Relaxed structures: CsRb4Br5

Films of CsRb4Br5 were cut with (001), (100) or (110) faces. Each has the bulk's composition, and bare surfaces. Indices refer to the conventional cell of the ordered crystal (I4/mmm). On the cubic axes of the simpler crystal in which Rb and Cs aren't told apart, (001) is of the type {100}, (100) is of the type {110} and (110) is of the type {100}. The in-plane lattice was held at the bulk's, and all atoms relaxed.

CsRb4Br5 (I4/mmm), relaxed in r2SCAN+D3(BJ):
{"group": "I4/mmm", "cell": {"a": 4.923, "c": 34.727}, "sites": [["Br", "2b", 0, 0, 0.5], ["Br", "4e", 0, 0, 0.1031], ["Br", "4e", 0, 0, 0.2998], ["Cs", "2a", 0, 0, 0], ["Rb", "4e", 0, 0, 0.2011], ["Rb", "4e", 0, 0, 0.3986]]}

The (001) surface of CsRb4Br5 (I4/mmm), 17.3 Å film, relaxed in HSE06:
10
Lattice="4.9977 0 0 0 4.9977 0 0 0 26.9002" pbc="T T F"
Br 0 0 6.387
Rb 2.499 2.499 6.409
Br 2.499 2.499 9.821
Rb 0 0 9.856
Br 0 0 13.45
Cs 2.499 2.499 13.45
Rb 0 0 17.045
Br 2.499 2.499 17.079
Br 0 0 20.513
Rb 2.499 2.499 20.491

The (001) surface of CsRb4Br5 (I4/mmm), 17.3 Å film, relaxed in PBEsol:
10
Lattice="4.9019 0 0 0 4.9019 0 0 0 26.9002" pbc="T T F"
Br 0 0 6.528
Rb 2.451 2.451 6.543
Rb 0 0 9.934
Br 2.451 2.451 9.896
Br 0 0 13.45
Cs 2.451 2.451 13.45
Rb 0 0 16.966
Br 2.451 2.451 17.005
Br 0 0 20.372
Rb 2.451 2.451 20.357

The (001) surface of CsRb4Br5 (I4/mmm), 17.3 Å film, relaxed in r2SCAN:
10
Lattice="4.9653 0 0 0 4.9653 0 0 0 26.9002" pbc="T T F"
Br 0 0 6.44
Rb 2.483 2.483 6.443
Br 2.483 2.483 9.84
Rb 0 0 9.889
Br 0 0 13.45
Cs 2.483 2.483 13.45
Rb 0 0 17.011
Br 2.483 2.483 17.06
Br 0 0 20.46
Rb 2.483 2.483 20.457

The (001) surface of CsRb4Br5 (I4/mmm), 17.3 Å film, relaxed in r2SCAN+D3(BJ):
10
Lattice="4.9227 0 0 0 4.9227 0 0 0 26.9002" pbc="T T F"
Br 0 0 6.491
Rb 2.461 2.461 6.485
Rb 0 0 9.922
Br 2.461 2.461 9.867
Br 0 0 13.45
Cs 2.461 2.461 13.45
Rb 0 0 16.978
Br 2.461 2.461 17.033
Br 0 0 20.409
Rb 2.461 2.461 20.415

The (100) surface of CsRb4Br5 (I4/mmm), 9.8 Å film, relaxed in HSE06:
40
Lattice="35.2568 0 0 0 4.9977 0 0 0 20.3528" pbc="T T F"
Cs 17.628 2.499 6.245
Br 0 2.499 6.483
Br 13.967 2.499 6.463
Br 21.29 2.499 6.463
Br 7.018 2.499 6.585
Rb 10.5 2.499 6.642
Rb 24.757 2.499 6.642
Br 28.238 2.499 6.585
Rb 3.536 2.499 6.703
Rb 31.721 2.499 6.703
Br 17.628 0 8.684
Rb 14.063 0 8.757
Rb 21.194 0 8.757
Rb 7.064 0 8.882
Br 10.557 0 8.901
Br 24.699 0 8.901
Rb 28.193 0 8.882
Cs 0 0 8.963
Br 3.603 0 8.985
Br 31.654 0 8.985
Br 14.026 2.499 11.368
Cs 17.628 2.499 11.39
Br 21.231 2.499 11.368
Br 7.071 2.499 11.452
Rb 10.564 2.499 11.471
Rb 24.692 2.499 11.471
Br 28.186 2.499 11.452
Rb 3.566 2.499 11.596
Rb 31.691 2.499 11.596
Br 0 2.499 11.669
Rb 7.128 0 13.71
Rb 14.093 0 13.65
Rb 21.164 0 13.65
Rb 28.129 0 13.71
Br 10.61 0 13.768
Br 24.647 0 13.768
Br 3.661 0 13.89
Br 17.628 0 13.87
Br 31.595 0 13.89
Cs 0 0 14.108

The (100) surface of CsRb4Br5 (I4/mmm), 9.8 Å film, relaxed in PBEsol:
40
Lattice="34.5784 0 0 0 4.9019 0 0 0 20.3528" pbc="T T F"
Cs 17.289 2.451 6.308
Br 13.71 2.451 6.533
Br 20.869 2.451 6.533
Br 0 2.451 6.551
Br 6.885 2.451 6.649
Br 27.694 2.451 6.649
Rb 10.304 2.451 6.698
Rb 24.274 2.451 6.698
Rb 3.466 2.451 6.757
Rb 31.113 2.451 6.757
Br 17.289 0 8.712
Rb 13.8 0 8.8
Rb 20.778 0 8.8
Rb 6.932 0 8.917
Br 10.361 0 8.933
Br 24.218 0 8.933
Rb 27.647 0 8.917
Cs 0 0 8.997
Br 3.533 0 9.013
Br 31.045 0 9.013
Br 13.756 2.451 11.34
Br 20.822 2.451 11.34
Br 6.928 2.451 11.42
Rb 10.357 2.451 11.436
Cs 17.289 2.451 11.356
Rb 24.221 2.451 11.436
Br 27.65 2.451 11.42
Br 0 2.451 11.641
Rb 3.489 2.451 11.553
Rb 31.089 2.451 11.553
Rb 13.823 0 13.596
Rb 20.755 0 13.596
Rb 6.985 0 13.654
Br 10.404 0 13.704
Br 24.174 0 13.704
Rb 27.594 0 13.654
Br 3.58 0 13.82
Br 17.289 0 13.802
Br 30.999 0 13.82
Cs 0 0 14.045

The (100) surface of CsRb4Br5 (I4/mmm), 9.8 Å film, relaxed in r2SCAN:
40
Lattice="35.0258 0 0 0 4.9653 0 0 0 20.3528" pbc="T T F"
Cs 17.513 2.483 6.221
Br 0 2.483 6.49
Br 13.878 2.483 6.493
Br 21.148 2.483 6.493
Br 6.973 2.483 6.614
Rb 10.433 2.483 6.643
Rb 24.593 2.483 6.643
Br 28.053 2.483 6.614
Rb 3.511 2.483 6.699
Rb 31.514 2.483 6.699
Br 17.513 0 8.686
Rb 13.978 0 8.795
Rb 21.047 0 8.795
Rb 7.024 0 8.917
Br 10.494 0 8.918
Br 24.531 0 8.918
Rb 28.002 0 8.917
Cs 0 0 8.99
Br 3.586 0 8.999
Br 31.44 0 8.999
Br 7.018 2.483 11.435
Rb 10.489 2.483 11.436
Br 13.927 2.483 11.354
Cs 17.513 2.483 11.363
Br 21.099 2.483 11.354
Rb 24.537 2.483 11.436
Br 28.007 2.483 11.435
Rb 3.535 2.483 11.557
Rb 31.491 2.483 11.557
Br 0 2.483 11.667
Rb 7.08 0 13.71
Br 10.54 0 13.739
Rb 14.002 0 13.654
Rb 21.024 0 13.654
Br 24.486 0 13.739
Rb 27.946 0 13.71
Br 3.635 0 13.86
Br 17.513 0 13.863
Br 31.391 0 13.86
Cs 0 0 14.132

The (100) surface of CsRb4Br5 (I4/mmm), 9.8 Å film, relaxed in r2SCAN+D3(BJ):
40
Lattice="34.7266 0 0 0 4.9227 0 0 0 20.3528" pbc="T T F"
Cs 17.363 2.461 6.209
Br 0 2.461 6.491
Br 13.761 2.461 6.495
Br 20.966 2.461 6.495
Br 6.913 2.461 6.618
Rb 10.344 2.461 6.641
Rb 24.383 2.461 6.641
Br 27.814 2.461 6.618
Rb 3.48 2.461 6.7
Rb 31.247 2.461 6.7
Br 17.363 0 8.687
Rb 13.863 0 8.805
Rb 20.863 0 8.805
Rb 6.968 0 8.929
Br 10.409 0 8.926
Br 24.318 0 8.926
Rb 27.759 0 8.929
Cs 0 0 9.002
Br 3.558 0 9.011
Br 31.169 0 9.011
Br 13.805 2.461 11.342
Br 20.921 2.461 11.342
Br 6.955 2.461 11.426
Rb 10.396 2.461 11.424
Cs 17.363 2.461 11.35
Rb 24.331 2.461 11.424
Br 27.772 2.461 11.426
Rb 3.5 2.461 11.547
Rb 31.227 2.461 11.547
Br 0 2.461 11.666
Rb 7.02 0 13.712
Br 10.451 0 13.735
Rb 13.884 0 13.653
Rb 20.843 0 13.653
Br 24.276 0 13.735
Rb 27.707 0 13.712
Br 3.603 0 13.858
Br 17.363 0 13.861
Br 31.124 0 13.858
Cs 0 0 14.144

The (110) surface of CsRb4Br5 (I4/mmm), 13.9 Å film, relaxed in r2SCAN+D3(BJ):
40
Lattice="17.7088 0.0001 0 -1.3685 6.826 0 0 0 23.3985" pbc="T T F"
Cs -0.684 3.413 6.214
Br 0 0 6.332
Br 6.811 1.366 6.549
Br 13.514 2.709 6.536
Br 2.826 4.117 6.536
Br 9.529 5.461 6.549
Rb 3.442 0.69 6.578
Rb 10.174 2.04 6.576
Rb 6.166 4.786 6.576
Rb 12.898 6.136 6.578
Br -0.684 3.413 9.829
Cs 0 0 9.938
Br 3.501 0.702 9.99
Rb 6.845 1.372 9.979
Br 10.211 2.047 9.98
Rb 13.591 2.725 9.957
Rb 2.749 4.101 9.957
Br 6.129 4.779 9.98
Rb 9.496 5.454 9.979
Br 12.84 6.124 9.99
Rb 3.433 0.688 13.441
Br 6.814 1.366 13.418
Rb 10.18 2.041 13.419
Br 13.524 2.711 13.409
Br 2.816 4.115 13.409
Rb 6.16 4.785 13.419
Br 9.527 5.46 13.418
Rb 12.907 6.138 13.441
Cs -0.684 3.413 13.46
Br 0 0 13.57
Rb 6.85 1.373 16.822
Br 10.213 2.048 16.85
Rb 13.583 2.723 16.82
Rb 2.758 4.103 16.82
Br 6.127 4.779 16.85
Rb 9.49 5.453 16.822
Br 3.51 0.704 16.863
Br 12.83 6.122 16.863
Br -0.684 3.413 17.066
Cs 0 0 17.185
